Relaxed structures: FePt3

One point defect at a time was put into FePt3: Fe vacancy; Pt vacancy; H interstitial. The perfect cell has 24 atoms. Its lattice was held, and the atoms relaxed.

FePt3 (P63/mmc), spin-polarized, relaxed in r2SCAN:
{"group": "P6_3/mmc", "cell": {"a": 5.524, "c": 4.458}, "sites": [["Fe", "2c", "1/3", "2/3", 0.25], ["Pt", "6h", 0.1679, 0.3358, 0.75]]}

FePt3 (P63/mmc), spin-polarized, relaxed in PBEsol:
{"group": "P6_3/mmc", "cell": {"a": 5.456, "c": 4.454}, "sites": [["Fe", "2d", "1/3", "2/3", 0.75], ["Pt", "6h", 0.168, 0.336, 0.25]]}

A neutral Fe vacancy in FePt3 (P63/mmc), 24-atom cell, spin-polarized, relaxed in r2SCAN:
{"group": "R32", "cell": {"a": 9.568, "c": 13.373}, "sites": [["Fe", "6c", 0, 0, 0.1688], ["Fe", "9d", 0, 0.3353, 0], ["Pt", "9d", 0, 0.8346, 0], ["Pt", "9e", 0, 0.4986, 0.5], ["Pt", "18f", 0.0003, 0.8352, 0.6664], ["Pt", "18f", 0.0011, 0.4998, 0.1665]]}

A neutral Fe vacancy in FePt3 (P63/mmc), 24-atom cell, spin-polarized, relaxed in PBEsol:
{"group": "R32", "cell": {"a": 9.451, "c": 13.363}, "sites": [["Fe", "6c", 0, 0, 0.3315], ["Fe", "9e", 0, 0.3348, 0.5], ["Pt", "9d", 0, 0.4986, 0], ["Pt", "9e", 0, 0.8346, 0.5], ["Pt", "18f", 0.0002, 0.835, 0.8339], ["Pt", "18f", 0.0009, 0.4992, 0.6666]]}

A neutral Pt vacancy in FePt3 (P63/mmc), 24-atom cell, spin-polarized, relaxed in r2SCAN:
23
Lattice="5.5243 0 4.4577 -2.7622 4.7842 4.4577 -2.7622 -4.7842 4.4577" pbc="T T T"
Pt -1.377 -0.846 3.401
Pt 1.368 -0.847 3.391
Pt 0.007 1.582 3.362
Pt -1.356 -3.913 5.581
Fe -2.702 -1.583 5.57
Fe 2.702 -1.583 5.574
Pt -1.378 0.779 5.571
Pt 1.378 0.779 5.573
Pt 4.132 0.81 5.581
Pt -2.786 3.187 5.586
Fe 0 3.208 5.572
Pt 1.377 -0.846 7.743
Fe 0.003 -3.163 7.761
Pt 2.762 -3.181 7.801
Pt -4.118 -0.792 7.819
Pt -1.368 -0.847 7.753
Fe -2.766 1.621 7.841
Pt -0.007 1.582 7.782
Fe 2.762 1.586 7.801
Pt 1.356 3.992 7.783
Pt 0.024 -1.597 10.016
Pt 1.392 0.81 10.021
Pt -1.406 0.871 10.021

A neutral Pt vacancy in FePt3 (P63/mmc), 24-atom cell, spin-polarized, relaxed in PBEsol:
23
Lattice="5.4565 0 4.4542 -2.7282 4.7254 4.4542 -2.7282 -4.7254 4.4542" pbc="T T T"
Pt -1.359 -0.828 3.396
Pt 1.353 -0.831 3.389
Pt 0.006 1.567 3.358
Pt -1.334 -3.862 5.572
Fe -2.682 -1.569 5.564
Fe 2.682 -1.569 5.571
Pt -1.357 0.758 5.566
Pt 1.357 0.758 5.569
Pt 4.079 0.804 5.575
Pt -2.741 3.147 5.585
Fe 0 3.174 5.568
Pt -1.353 -0.831 7.747
Pt 1.359 -0.828 7.74
Fe 0.001 -3.132 7.762
Pt 2.728 -3.135 7.795
Pt -4.073 -0.786 7.805
Fe -2.729 1.593 7.828
Pt -0.006 1.567 7.778
Fe 2.728 1.565 7.795
Pt 1.345 3.939 7.784
Pt 0.013 -1.579 10.005
Pt 1.377 0.804 10.015
Pt -1.394 0.863 10.017

A neutral H interstitial in FePt3 (P63/mmc), 24-atom cell, spin-polarized, relaxed in r2SCAN:
{"group": "P-1", "cell": {"a": 7.099, "b": 7.099, "c": 7.099, "alpha": 84.75, "beta": 84.75, "gamma": 84.75}, "sites": [["Fe", "2i", 0.0832, 0.4164, 0.7502], ["Fe", "2i", 0.2488, 0.9165, 0.5819], ["Fe", "2i", 0.4124, 0.7377, 0.0883], ["H", "1d", 0.5, 0, 0], ["Pt", "2i", 0.0819, 0.2498, 0.4178], ["Pt", "2i", 0.0831, 0.915, 0.2512], ["Pt", "2i", 0.0845, 0.7482, 0.9161], ["Pt", "2i", 0.248, 0.5845, 0.4176], ["Pt", "2i", 0.2482, 0.0839, 0.9141], ["Pt", "2i", 0.2494, 0.4176, 0.0827], ["Pt", "2i", 0.4149, 0.5834, 0.7514], ["Pt", "2i", 0.4162, 0.2503, 0.5842], ["Pt", "2i", 0.4173, 0.0827, 0.2545]]}

A neutral H interstitial in FePt3 (P63/mmc), 24-atom cell, spin-polarized, relaxed in PBEsol:
{"group": "P-1", "cell": {"a": 7.044, "b": 7.044, "c": 7.044, "alpha": 84.27, "beta": 84.27, "gamma": 84.27}, "sites": [["Fe", "2i", 0.0837, 0.4176, 0.7511], ["Fe", "2i", 0.2591, 0.9132, 0.5863], ["Fe", "2i", 0.4167, 0.75, 0.0832], ["H", "1b", 0, 0, 0.5], ["Pt", "2i", 0.0829, 0.255, 0.4176], ["Pt", "2i", 0.0841, 0.9138, 0.2476], ["Pt", "2i", 0.0853, 0.7481, 0.9164], ["Pt", "2i", 0.2502, 0.418, 0.0818], ["Pt", "2i", 0.2503, 0.5846, 0.4163], ["Pt", "2i", 0.2516, 0.084, 0.9154], ["Pt", "2i", 0.4157, 0.5829, 0.7517], ["Pt", "2i", 0.4166, 0.2483, 0.5853], ["Pt", "2i", 0.418, 0.0822, 0.2494]]}
